Relaxed structures: Co4PtGe

In Co4PtGe, every Co atom was replaced by Ni or Pd. Each began in the structure of Co4PtGe, and the atoms and the lattice relaxed within its symmetry.

Co4PtGe (P-6m2), spin-polarized, unstable to distortion according to a learned potential, relaxed in r2SCAN (VASP):
{"group": "P-6m2", "cell": {"a": 4.113, "c": 5.089}, "sites": [["Co", "1a", 0, 0, 0], ["Co", "1f", "2/3", "1/3", 0.5], ["Co", "2h", "1/3", "2/3", 0.2481], ["Ge", "1e", "2/3", "1/3", 0], ["Pt", "1b", 0, 0, 0.5]]}

Co4PtGe (P-6m2), spin-polarized, unstable to distortion according to a learned potential, relaxed in PBEsol (VASP):
{"group": "P-6m2", "cell": {"a": 4.061, "c": 4.998}, "sites": [["Co", "1a", 0, 0, 0], ["Co", "1f", "2/3", "1/3", 0.5], ["Co", "2h", "1/3", "2/3", 0.2557], ["Ge", "1e", "2/3", "1/3", 0], ["Pt", "1b", 0, 0, 0.5]]}

Ni4PtGe (P-6m2), unstable to distortion according to a learned potential, relaxed in PBEsol (VASP):
{"group": "P-6m2", "cell": {"a": 4.073, "c": 4.982}, "sites": [["Ge", "1e", "2/3", "1/3", 0], ["Ni", "1a", 0, 0, 0], ["Ni", "1f", "2/3", "1/3", 0.5], ["Ni", "2h", "1/3", "2/3", 0.2492], ["Pt", "1b", 0, 0, 0.5]]}

Pd4PtGe (P-6m2), unstable to distortion according to a learned potential, relaxed in PBEsol (VASP):
{"group": "P-6m2", "cell": {"a": 4.372, "c": 5.367}, "sites": [["Ge", "1e", "2/3", "1/3", 0], ["Pd", "1a", 0, 0, 0], ["Pd", "1f", "2/3", "1/3", 0.5], ["Pd", "2h", "1/3", "2/3", 0.2503], ["Pt", "1b", 0, 0, 0.5]]}

Pd4PtGe (P-6m2), held on the lattice of Co4PtGe, relaxed in r2SCAN (VASP):
{"group": "P-6m2", "cell": {"a": 4.113, "c": 5.088}, "sites": [["Ge", "1e", "2/3", "1/3", 0], ["Pd", "1a", 0, 0, 0], ["Pd", "1f", "2/3", "1/3", 0.5], ["Pd", "2h", "1/3", "2/3", 0.2476], ["Pt", "1b", 0, 0, 0.5]]}

Pd4PtGe (P-6m2), held on the lattice of Co4PtGe, relaxed in PBEsol (VASP):
{"group": "P-6m2", "cell": {"a": 4.061, "c": 4.998}, "sites": [["Ge", "1e", "2/3", "1/3", 0], ["Pd", "1a", 0, 0, 0], ["Pd", "1f", "2/3", "1/3", 0.5], ["Pd", "2h", "1/3", "2/3", 0.248], ["Pt", "1b", 0, 0, 0.5]]}
